Magnetic moments of Fe3Si2O8 (P21/c)

The starting structure is Materials Project mp-28444.

VASP relaxed the atoms and the lattice in PBE+U, with PBE PAW potentials (O, Si, Fe_pv), a 520 eV cutoff, Gaussian smearing of 0.05 eV, U = 5.3 eV on Fe d and 4×5×2 k-points along the computed cell's own vectors. r2SCAN was run once at that geometry, with no U, from the same starting spins. The spins are collinear and spin–orbit coupling is left out, so no moment has an orbital part. An atom's moment is the part within a sphere round it, so the atoms' moments needn't add up to the cell's. In a test, such moments on V to Ni lay typically 0.2 to 0.4 μB from measured ordered moments. In a test, a search of spin orders like the one below ended with antiparallel spins for three in four known antiferromagnets, and with parallel ones for seven in eight ferromagnets.

Computing times, on virtual CPUs of a shared server
Method | k-points | Work | Runs | Total CPU time
PBE+U (VASP) | 4×5×2 | 1 cell of 26 atoms, relaxed | 6 | 18 h
r2SCAN (VASP) | 4×5×2 | 1 cell of 26 atoms, fixed geometry | 1 | 6.9 h
A total includes any relaxation, mostly from another method's geometry, and further runs for band edges, spin states, other properties or references, whose cells and meshes can differ.

The PBE+U formation energy is against the pure elements, each relaxed by the same method but with no U on Fe. It includes the fitted corrections of Wang et al. (2021) that the Materials Project uses: −0.687 eV for each O and −2.256 eV for each Fe. In a test on known compounds, such values lay typically 0.05 eV per atom from measured enthalpies, and over 0.18 in one case of ten. It doesn't show whether the crystal is stable against other compounds.

The crystal is monoclinic (P21/c). Its 26-atom cell in extended XYZ format, in Å:
26
Lattice="5.8689 0 0.0028 0 4.886 0 -0.1906 0 10.305" pbc="T T T"
O 5.66 1.092 1.756
O 0.114 3.535 3.399
O 0.019 3.793 8.552
O 5.564 1.35 6.909
O 2.611 3.397 3.28
O 3.162 0.954 1.875
O 3.067 1.489 7.027
O 2.516 3.932 8.433
O 1.308 1.096 4.046
O 4.466 3.539 1.109
O 4.278 0.819 9.757
O 1.305 3.262 5.703
O 1.401 4.067 0.551
O 4.371 3.79 6.261
O 1.212 1.347 9.199
O 4.373 1.624 4.604
Si 4.391 0.274 0.996
Si 1.383 2.717 4.159
Si 1.287 4.612 9.312
Si 4.296 2.169 6.149
Fe 4.292 2.453 2.815
Fe 1.482 0.01 2.341
Fe 4.197 4.876 7.967
Fe 1.386 2.433 7.493
Fe -0.095 0 5.152
Fe 0 2.443 0

Spin moments in μB, in the same order of atoms:
PBE+U: 0.00 0.00 0.00 0.00 0.02 −0.02 0.02 −0.02 −0.09 0.09 −0.06 0.06 −0.06 −0.09 0.09 0.06 0.00 0.00 0.00 0.00 4.32 −4.32 −4.32 4.32 −3.74 3.74
r2SCAN: 0.02 −0.02 0.02 −0.02 0.03 −0.03 0.03 −0.03 −0.13 0.13 −0.04 0.04 −0.04 −0.13 0.13 0.04 0.00 0.00 0.00 0.00 4.10 −4.10 −4.10 4.10 −3.77 3.77

Net spin moment of the 26-atom cell: PBE+U gives 0.00 μB, r2SCAN gives 0.00 μB
Formation energy: PBE+U gives −2.370 eV/atom
Volume: PBE+U gives 11.37 Å³ per atom

In PBE+U the state given has antiparallel spins that cancel, and a gap at the computed k-points. Its spins started with sizes of 5 μB on Fe. The crystal was first relaxed from a start with parallel spins, and two other patterns of signs were then tried at that geometry. The lower lay 59 meV per atom of Fe below the first state, so it was relaxed in its turn and is the one given. The first had parallel spins, with a net moment of 28.00 μB for this cell. An order that wasn't tried may lie lower. The relaxation kept the symmetry of the atoms and their starting spins. Any distortions of under 0.02 Å were then averaged out.